Relaxed structures: SnGeSi10

One point defect at a time was put into SnGeSi10: Si vacancy (site 2 of 6); Ge interstitial. The perfect cell has 36 atoms. Its lattice was held, and the atoms relaxed.

SnGeSi10 (Cm), relaxed in r2SCAN (VASP):
{"group": "Cm", "cell": {"a": 6.795, "b": 11.763, "c": 6.795, "beta": 109.46}, "sites": [["Ge", "2a", 0.2493, 0.5, 0.2501], ["Si", "2a", 0.3539, 0.5, 0.6228], ["Si", "2a", 0.376, 0, 0.1468], ["Si", "4b", 0.25, 0.3337, 0.7496], ["Si", "4b", 0.2501, 0.1696, 0.2503], ["Si", "4b", 0.3764, 0.3317, 0.1216], ["Si", "4b", 0.3837, 0.1789, 0.6188], ["Sn", "2a", 0.2505, 0, 0.7496]]}

A neutral Si vacancy (site 2 of 6) in SnGeSi10 (Cm), 36-atom cell, spin-polarized, relaxed in r2SCAN (VASP):
35
Lattice="-5.8852 5.8815 2.7737 -5.8852 -5.8815 2.7737 -0.0001 0 11.0946" pbc="T T T"
Sn -3.902 0 2.774
Si -5.895 -3.928 4.111
Si -5.895 3.928 4.111
Si -1.801 0 4.247
Si -5.993 0 4.266
Si -5.913 -2.017 5.517
Si -5.913 2.017 5.517
Si -9.793 -1.929 5.579
Si -9.793 1.929 5.579
Si -7.815 -2.028 6.922
Si -3.944 -1.997 6.861
Si -7.815 2.028 6.922
Si -3.944 1.997 6.861
Ge -4.202 0 8.243
Si -7.84 -3.924 8.298
Si -3.917 -3.886 8.308
Ge -11.636 0 8.324
Sn -0.119 0 8.337
Si -7.84 3.924 8.298
Si -3.917 3.886 8.308
Sn -7.232 0 8.6
Si -5.906 -3.768 9.612
Si -5.906 3.768 9.612
Si -9.677 0 9.803
Si -2.28 0 9.795
Si -5.931 -1.96 11.078
Si -2.011 -1.967 11.095
Si -5.931 1.96 11.078
Si -2.011 1.967 11.095
Si -3.972 -2.101 12.4
Si -3.972 2.101 12.4
Si -7.855 -2.005 12.453
Si -7.855 2.005 12.453
Ge -7.876 0 13.85
Si -9.772 0 15.35

A neutral Si vacancy (site 2 of 6) in SnGeSi10 (Cm), 36-atom cell, spin-polarized, relaxed in PBE (VASP):
35
Lattice="-5.9224 5.9185 2.7918 -5.9224 -5.9185 2.7918 -0.0001 0 11.1669" pbc="T T T"
Sn -3.927 0 2.79
Si -5.931 -3.945 4.137
Si -5.931 3.945 4.137
Si -6.029 0 4.302
Si -1.815 0 4.282
Si -5.949 -2.028 5.559
Si -9.858 -1.943 5.613
Si -9.858 1.943 5.613
Si -5.949 2.028 5.559
Si -3.968 -2.013 6.909
Si -3.968 2.013 6.909
Si -7.869 -2.043 6.965
Si -7.869 2.043 6.965
Ge -4.228 0 8.315
Si -7.891 -3.947 8.353
Si -3.943 -3.911 8.362
Ge -11.714 0 8.377
Sn -0.119 0 8.388
Si -7.891 3.947 8.353
Si -3.943 3.911 8.362
Sn -7.288 0 8.661
Si -5.943 -3.784 9.673
Si -5.943 3.784 9.673
Si -9.744 0 9.871
Si -2.286 0 9.87
Si -5.966 -1.952 11.136
Si -5.966 1.952 11.136
Si -2.02 -1.983 11.167
Si -2.02 1.983 11.167
Si -3.997 -2.118 12.474
Si -7.9 -2.021 12.526
Si -7.9 2.021 12.526
Si -3.997 2.118 12.474
Ge -7.923 0 13.939
Si -9.833 0 15.454

A neutral Ge interstitial in SnGeSi10 (Cm), 36-atom cell, relaxed in r2SCAN (VASP):
37
Lattice="-5.8852 5.8815 2.7737 -5.8852 -5.8815 2.7737 -0.0001 0 11.0946" pbc="T T T"
Ge -5.952 -1.866 2.805
Sn -3.837 0.088 2.773
Si -5.849 3.895 4.116
Si -5.881 -3.989 4.203
Si -1.837 -0.023 4.329
Si -5.976 0.078 4.378
Si -9.79 -1.95 5.55
Si -5.891 -2.005 5.583
Si -1.992 -1.974 5.575
Si -9.785 1.952 5.553
Si -5.871 2.079 5.595
Ge -5.873 5.796 5.595
Si -7.864 -2.117 6.852
Si -3.922 -1.993 6.924
Si -3.899 1.963 6.907
Si -7.852 2.109 6.869
Si -7.834 -3.927 8.332
Si -3.917 -3.895 8.316
Sn -7.845 -0.009 8.311
Ge -3.915 -0.01 8.319
Si -4.022 3.875 8.268
Si -5.877 -3.787 9.617
Si -5.93 3.775 9.623
Si -9.884 -0.002 9.828
Si -5.784 0.002 9.798
Si -2.045 -0.018 9.811
Si -5.882 -1.951 11.063
Si -5.886 1.946 11.065
Si -1.984 1.965 11.082
Sn -5.884 5.88 11.075
Si -7.936 -2.01 12.348
Si -3.867 -2.085 12.351
Si -7.826 2.004 12.407
Si -3.949 2.15 12.363
Ge -7.891 0.05 13.847
Si -7.772 3.876 13.834
Si -9.73 -0.002 15.372

A neutral Ge interstitial in SnGeSi10 (Cm), 36-atom cell, relaxed in PBE (VASP):
37
Lattice="-5.9224 5.9185 2.7918 -5.9224 -5.9185 2.7918 -0.0001 0 11.1669" pbc="T T T"
Sn -3.857 0.094 2.792
Si -5.882 3.911 4.138
Si -5.919 -4.019 4.234
Si -1.848 -0.024 4.369
Si -6.016 0.077 4.41
Si -9.848 -1.963 5.586
Si -5.928 -2.018 5.618
Si -2.007 -1.99 5.614
Si -9.848 1.966 5.589
Si -5.908 2.091 5.633
Ge -5.91 5.823 5.637
Si -7.912 -2.134 6.895
Si -3.924 1.98 6.949
Si -7.903 2.126 6.911
Si -3.95 -2.01 6.967
Si -4.055 3.899 8.318
Si -7.884 -3.949 8.388
Si -3.944 -3.915 8.372
Sn -7.895 -0.009 8.365
Ge -3.94 -0.01 8.373
Si -5.915 -3.806 9.681
Si -5.97 3.795 9.684
Si -9.944 0.001 9.901
Si -5.822 0.002 9.87
Si -2.058 -0.016 9.881
Si -5.92 -1.963 11.139
Si -5.923 1.96 11.137
Sn -5.922 5.917 11.148
Si -1.995 1.979 11.153
Si -3.882 -2.1 12.423
Si -7.996 -2.028 12.423
Si -3.972 2.17 12.439
Si -7.876 2.025 12.481
Ge -7.943 0.053 13.934
Si -7.815 3.902 13.921
Ge -5.979 -1.885 13.978
Si -9.794 -0.001 15.479
